Relaxed structures: NaZr2AsTe2

In NaZr2AsTe2, one Zr atom in 8 was replaced by Hf or Ta. All runs used one cell of 24 atoms, in which the atoms and the lattice relaxed.

NaZr2AsTe2 (R-3m), relaxed in r2SCAN+SOC:
{"group": "R-3m", "cell": {"a": 4.02, "c": 32.496}, "sites": [["As", "3b", 0, 0, 0.5], ["Na", "3a", 0, 0, 0], ["Te", "6c", 0, 0, 0.2667], ["Zr", "6c", 0, 0, 0.1238]]}

NaZr2AsTe2 (R-3m), relaxed in HSEsol:
{"group": "R-3m", "cell": {"a": 3.955, "c": 32.361}, "sites": [["As", "3b", 0, 0, 0.5], ["Na", "3a", 0, 0, 0], ["Te", "6c", 0, 0, 0.2662], ["Zr", "6c", 0, 0, 0.124]]}

NaZr2AsTe2 (R-3m), relaxed in HSE06:
{"group": "R-3m", "cell": {"a": 3.993, "c": 32.55}, "sites": [["As", "3b", 0, 0, 0.5], ["Na", "3a", 0, 0, 0], ["Te", "6c", 0, 0, 0.2661], ["Zr", "6c", 0, 0, 0.124]]}

Hf substituting for Zr in NaZr2AsTe2 (R-3m), 1 in 8, relaxed in r2SCAN:
{"group": "R3m", "cell": {"a": 8.035, "c": 32.46}, "sites": [["As", "3a", 0, 0, 0.4998], ["As", "9b", 0.1683, 0.3366, 0.833], ["Hf", "3a", 0, 0, 0.1233], ["Na", "3a", 0, 0, 0.9999], ["Na", "9b", 0.0002, 0.5001, 0], ["Te", "3a", 0, 0, 0.2667], ["Te", "3a", 0, 0, 0.7331], ["Te", "9b", 0.0019, 0.501, 0.7338], ["Te", "9b", 0.1671, 0.3343, 0.6], ["Zr", "3a", 0, 0, 0.8756], ["Zr", "9b", 0.1674, 0.3348, 0.2097], ["Zr", "9b", 0.1674, 0.3348, 0.4573]]}

Hf substituting for Zr in NaZr2AsTe2 (R-3m), 1 in 8, relaxed in PBEsol:
{"group": "R3m", "cell": {"a": 7.912, "c": 32.445}, "sites": [["As", "3a", 0, 0, 0.4998], ["As", "9b", 0.1679, 0.3359, 0.8331], ["Hf", "3a", 0, 0, 0.1237], ["Na", "3a", 0, 0, 0.9999], ["Na", "9b", 0.0002, 0.5001, 0], ["Te", "3a", 0, 0, 0.2663], ["Te", "3a", 0, 0, 0.7336], ["Te", "9b", 0.0017, 0.5008, 0.7341], ["Te", "9b", 0.1671, 0.3342, 0.5996], ["Zr", "3a", 0, 0, 0.8755], ["Zr", "9b", 0.1673, 0.3345, 0.4575], ["Zr", "9b", 0.1673, 0.3346, 0.2094]]}

Hf substituting for Zr in NaZr2AsTe2 (R-3m), 1 in 8, relaxed in r2SCAN+SOC:
{"group": "R3m", "cell": {"a": 8.035, "c": 32.455}, "sites": [["As", "3a", 0, 0, 0.4998], ["As", "9b", 0.1684, 0.3367, 0.833], ["Hf", "3a", 0, 0, 0.1233], ["Na", "3a", 0, 0, 0.9999], ["Na", "9b", 0.0002, 0.5001, 0], ["Te", "3a", 0, 0, 0.2667], ["Te", "3a", 0, 0, 0.7331], ["Te", "9b", 0.002, 0.501, 0.7338], ["Te", "9b", 0.1672, 0.3343, 0.6], ["Zr", "3a", 0, 0, 0.8756], ["Zr", "9b", 0.1674, 0.3348, 0.2097], ["Zr", "9b", 0.1675, 0.3349, 0.4574]]}

Hf substituting for Zr in NaZr2AsTe2 (R-3m), 1 in 8, relaxed in HSE06:
{"group": "R3m", "cell": {"a": 7.986, "c": 32.518}, "sites": [["As", "3a", 0, 0, 0.9998], ["As", "9b", 0.168, 0.336, 0.3332], ["Hf", "3a", 0, 0, 0.6235], ["Na", "3a", 0, 0, 0.5], ["Na", "9b", 0.0001, 0.5, 0.5], ["Te", "3a", 0, 0, 0.2338], ["Te", "3a", 0, 0, 0.766], ["Te", "9b", 0.001, 0.5005, 0.2342], ["Te", "9b", 0.1671, 0.3343, 0.0994], ["Zr", "3a", 0, 0, 0.3754], ["Zr", "9b", 0.1673, 0.3346, 0.9576], ["Zr", "9b", 0.1675, 0.335, 0.7094]]}

Ta substituting for Zr in NaZr2AsTe2 (R-3m), 1 in 8, relaxed in r2SCAN:
{"group": "R3m", "cell": {"a": 8.041, "c": 32.225}, "sites": [["As", "3a", 0, 0, 0.0006], ["As", "9b", 0.0026, 0.5013, 0.9989], ["Na", "3a", 0, 0, 0.4982], ["Na", "9b", 0.168, 0.3359, 0.8337], ["Ta", "3a", 0, 0, 0.63], ["Te", "3a", 0, 0, 0.2327], ["Te", "3a", 0, 0, 0.7683], ["Te", "9b", 0.0016, 0.5008, 0.7658], ["Te", "9b", 0.0138, 0.5069, 0.235], ["Zr", "3a", 0, 0, 0.3768], ["Zr", "9b", 0.0026, 0.5013, 0.6228], ["Zr", "9b", 0.012, 0.506, 0.375]]}

Ta substituting for Zr in NaZr2AsTe2 (R-3m), 1 in 8, relaxed in PBEsol:
{"group": "R3m", "cell": {"a": 7.91, "c": 32.252}, "sites": [["As", "3a", 0, 0, 0.9991], ["As", "9b", 0.1674, 0.3348, 0.3345], ["Na", "3a", 0, 0, 0.5021], ["Na", "9b", 0.0031, 0.5016, 0.4995], ["Ta", "3a", 0, 0, 0.3713], ["Te", "3a", 0, 0, 0.2322], ["Te", "3a", 0, 0, 0.7667], ["Te", "9b", 0.1675, 0.335, 0.5679], ["Te", "9b", 0.1738, 0.3475, 0.0981], ["Zr", "3a", 0, 0, 0.6241], ["Zr", "9b", 0.1677, 0.3354, 0.71], ["Zr", "9b", 0.1719, 0.3438, 0.9582]]}

Ta substituting for Zr in NaZr2AsTe2 (R-3m), 1 in 8, relaxed in r2SCAN+SOC:
{"group": "R3m", "cell": {"a": 8.039, "c": 32.228}, "sites": [["As", "3a", 0, 0, 0.0007], ["As", "9b", 0.0026, 0.5013, 0.9988], ["Na", "3a", 0, 0, 0.4981], ["Na", "9b", 0.168, 0.336, 0.8338], ["Ta", "3a", 0, 0, 0.6298], ["Te", "3a", 0, 0, 0.2327], ["Te", "3a", 0, 0, 0.7683], ["Te", "9b", 0.0017, 0.5008, 0.7658], ["Te", "9b", 0.0138, 0.5069, 0.235], ["Zr", "3a", 0, 0, 0.3767], ["Zr", "9b", 0.0025, 0.5012, 0.6228], ["Zr", "9b", 0.0122, 0.5061, 0.375]]}

Ta substituting for Zr in NaZr2AsTe2 (R-3m), 1 in 8, relaxed in HSEsol:
{"group": "R3m", "cell": {"a": 7.919, "c": 32.043}, "sites": [["As", "3a", 0, 0, 0.9993], ["As", "9b", 0.1682, 0.3365, 0.3344], ["Na", "3a", 0, 0, 0.5022], ["Na", "9b", 0.0031, 0.5016, 0.4995], ["Ta", "3a", 0, 0, 0.3701], ["Te", "3a", 0, 0, 0.2321], ["Te", "3a", 0, 0, 0.7667], ["Te", "9b", 0.1678, 0.3356, 0.568], ["Te", "9b", 0.1742, 0.3485, 0.098], ["Zr", "3a", 0, 0, 0.6234], ["Zr", "9b", 0.1683, 0.3365, 0.7103], ["Zr", "9b", 0.1725, 0.345, 0.9585]]}

Ta substituting for Zr in NaZr2AsTe2 (R-3m), 1 in 8, relaxed in HSE06:
{"group": "R3m", "cell": {"a": 7.995, "c": 32.235}, "sites": [["As", "3a", 0, 0, 0.4993], ["As", "9b", 0.1685, 0.3369, 0.8344], ["Na", "3a", 0, 0, 0.0022], ["Na", "9b", 0.0033, 0.5017, 0.9996], ["Ta", "3a", 0, 0, 0.8696], ["Te", "3a", 0, 0, 0.2665], ["Te", "3a", 0, 0, 0.7322], ["Te", "9b", 0.1678, 0.3356, 0.0682], ["Te", "9b", 0.1742, 0.3483, 0.5978], ["Zr", "3a", 0, 0, 0.1233], ["Zr", "9b", 0.1685, 0.337, 0.2103], ["Zr", "9b", 0.173, 0.3459, 0.4587]]}
